Relaxed structures: Ti4NO

Films of Ti4NO were cut with (100) or (110) faces. Each has the bulk's composition, and bare surfaces. Indices refer to the conventional cell of the ordered crystal (I41md). On the tetragonal axes of the simpler crystal in which N and O aren't told apart, (100) is of the type {110} and (110) is of the type {100}. The in-plane lattice was held at the bulk's, and all atoms relaxed.

The (100) surface of Ti4NO (I41md), 10.4 Å film, relaxed in r2SCAN:
36
Lattice="6.9851 0 0 0 6.0163 0 0 0 22.7871" pbc="T T F"
Ti 0 0.052 6.619
Ti 0 2.998 6.616
O 3.493 0.013 7.797
N 3.493 3.034 7.813
N 0 1.524 7.928
Ti 2.094 1.542 7.909
Ti 4.891 1.542 7.909
O 0 4.53 7.912
Ti 2.095 4.509 7.931
Ti 4.89 4.509 7.931
Ti 0 0.029 9.339
Ti 0 3.011 9.336
Ti 3.493 6.014 9.95
Ti 3.493 3.045 9.96
N 0 0.027 11.394
Ti 1.432 1.5 11.394
O 3.493 1.519 11.394
Ti 5.554 1.5 11.394
O 0 3.019 11.394
Ti 1.432 4.55 11.394
N 3.493 4.537 11.394
Ti 5.553 4.55 11.394
Ti 3.493 3.045 12.827
Ti 3.493 6.014 12.837
Ti 0 0.029 13.448
Ti 0 3.011 13.452
N 0 1.524 14.859
Ti 2.094 1.542 14.878
Ti 4.891 1.542 14.878
O 0 4.53 14.875
Ti 2.095 4.509 14.856
Ti 4.89 4.509 14.856
O 3.493 0.013 14.99
N 3.493 3.034 14.974
Ti 0 0.052 16.168
Ti 0 2.998 16.171

The (100) surface of Ti4NO (I41md), 10.4 Å film, relaxed in PBEsol:
36
Lattice="6.9372 0 0 0 5.9742 0 0 0 22.7871" pbc="T T F"
Ti 0 0.05 6.647
Ti 0 2.978 6.647
O 3.469 0.012 7.819
N 3.469 3.013 7.835
Ti 2.08 1.529 7.943
Ti 4.858 1.529 7.943
O 0 4.498 7.94
N 0 1.514 7.959
Ti 2.081 4.48 7.96
Ti 4.856 4.48 7.96
Ti 0 0.026 9.349
Ti 0 2.993 9.347
Ti 3.469 0.001 9.96
Ti 3.469 3.021 9.971
N 0 0.026 11.394
Ti 1.42 1.493 11.394
O 3.469 1.507 11.394
Ti 5.517 1.493 11.394
O 0 2.998 11.394
Ti 1.422 4.516 11.394
N 3.469 4.506 11.394
Ti 5.515 4.516 11.394
Ti 3.469 0.001 12.827
Ti 3.469 3.021 12.816
Ti 0 0.026 13.438
Ti 0 2.993 13.44
N 0 1.514 14.828
Ti 2.08 1.529 14.844
Ti 4.858 1.529 14.844
O 0 4.498 14.847
Ti 2.081 4.48 14.827
Ti 4.856 4.48 14.827
O 3.469 0.012 14.969
N 3.469 3.013 14.952
Ti 0 0.05 16.14
Ti 0 2.978 16.14

The (110) surface of Ti4NO (I41md), 12.3 Å film, relaxed in r2SCAN:
30
Lattice="5.7831 0 0 -2.6537 5.1383 0 0 0 24.8255" pbc="T T F"
Ti 2.685 1.804 6.718
Ti -1.479 4.549 6.759
O 4.435 2.605 7.242
N 0.327 5.101 7.29
Ti 4.694 0.655 8.195
Ti 0.524 3.243 8.168
Ti 3.388 3.223 9.042
Ti 1.86 0.671 9.093
O 0.021 0.006 9.881
N 1.59 2.582 9.87
Ti -0.186 1.918 10.756
Ti 1.376 4.447 10.763
Ti 2.704 1.917 11.548
Ti -1.531 4.457 11.554
O 2.899 0.012 12.413
N -1.313 2.591 12.413
Ti 4.681 0.713 13.277
Ti 0.444 3.254 13.272
Ti 1.755 0.694 14.063
Ti 3.354 3.284 14.069
O 1.56 2.591 14.944
N -0.001 0.028 14.955
Ti 1.307 4.53 15.732
Ti -0.256 1.92 15.783
Ti 2.647 1.902 16.631
Ti -1.577 4.523 16.657
N 2.818 0.062 17.535
O -1.286 2.567 17.583
Ti 4.589 0.644 18.108
Ti 0.502 3.342 18.066

The (110) surface of Ti4NO (I41md), 12.3 Å film, relaxed in PBEsol:
30
Lattice="5.7433 -0.0004 0 -2.6358 5.1028 0 0 0 24.8255" pbc="T T F"
Ti 2.673 1.813 6.767
Ti -1.483 4.498 6.807
O -1.308 2.567 7.329
N 0.319 5.072 7.348
Ti 4.667 0.657 8.217
Ti 0.513 3.22 8.204
Ti 1.837 0.67 9.12
Ti 3.362 3.203 9.089
O 0.02 0.006 9.91
N 1.578 2.563 9.903
Ti -0.18 1.898 10.772
Ti 1.369 4.416 10.774
Ti 2.689 1.899 11.555
Ti -1.515 4.424 11.561
O 2.879 0.012 12.413
N -1.305 2.572 12.413
Ti 4.643 0.709 13.27
Ti 0.436 3.236 13.264
Ti 1.742 0.691 14.052
Ti 3.323 3.262 14.053
N 0 0.027 14.923
O 1.55 2.572 14.915
Ti -0.251 1.906 15.736
Ti 1.306 4.491 15.705
Ti 2.632 1.896 16.608
Ti -1.564 4.485 16.621
N 2.806 0.059 17.478
O -1.309 2.567 17.496
Ti 0.487 3.298 18.018
Ti 4.574 0.655 18.059
